Ni3Ag2Cu2 (C2/m)

This crystal was modelled from Co3Ag2Cu2 (C2/m; itself made from Ag by substitution) by replacing Co by Ni.

The DFT code relaxed the cell in PBEsol, with the DFT code's soft PAW datasets, plane waves to 420 eV, Gaussian smearing of 0.1 eV. A copy was also relaxed with the machine-learned potential MACE-MPA-0.

Computing times, on virtual CPUs of a shared AMD EPYC server
Method | k-points | One run
PBEsol | 14×14×5 | 1.9 min on 2 CPUs
HSE12s | 11×11×4 | 3.2 min on 16 CPUs
MACE-MPA-0 | n/a | under 1 s on 1 CPU
PBEsol+DMFT (w2dynamics) | 14×14×4 | not given
One run is the wall time to compute the 7-atom cell from scratch, at fixed geometry with those k-points, plus any analysis of its bands, orbitals and charges, which differs between methods. DMFT's k-points and times are for primitive cells, which can have fewer atoms, and one run covers its bands and all the iterations of its loop.

Bulk Ni3Ag2Cu2 was computed with parallel spins. At its relaxed geometry under PBEsol, one antiparallel start ends within 15 meV per magnetic atom, so the true order is left open.

The crystal is monoclinic (C2/m). Its primitive cell in JSON:
{"lattice_angstrom": [[4.2669, -1.3238, 0.0815], [4.2669, 1.3238, 0.0815], [-0.6254, 0.0, 7.7259]], "species": ["Ni", "Ni", "Ni", "Cu", "Cu", "Ag", "Ag"], "fractional": [[0.792, 0.792, 0.6201], [0.5, 0.5, 0.5], [0.208, 0.208, 0.3799], [0.9184, 0.9184, 0.2442], [0.0816, 0.0816, 0.7558], [0.6384, 0.6384, 0.089], [0.3616, 0.3616, 0.911]]}

Property | PBEsol | MACE-MPA-0
Formation energy (eV/atom) | 0.122 | 0.124
Spin moment per atom (μB) | 0.16 | n/a
Volume per atom (Å³) | 12.49 | 13.36
Bulk modulus (GPa) | n/a | 121

It has no band gap in PBEsol, and the states at the Fermi level are mainly Ni d. r2SCAN in a DFT program has no result, as it relaxes the parent to another structure. The hybrid HSE06 in a DFT program has no result, as it relaxes the crystal to another structure. Dynamical mean-field theory (PBEsol+DMFT in w2dynamics; U = 8.5 eV and J = 0.93 eV on Ni d) describes the paramagnet at 600 K. Such results depend on U and J. The paramagnet is a Fermi liquid. It has a mass enhancement of 2.1 and no large unscreened d moment.

At 0 K, MACE-MPA-0 finds no imaginary vibration in a supercell of 56 atoms. In PBEsol it is unstable against its elements.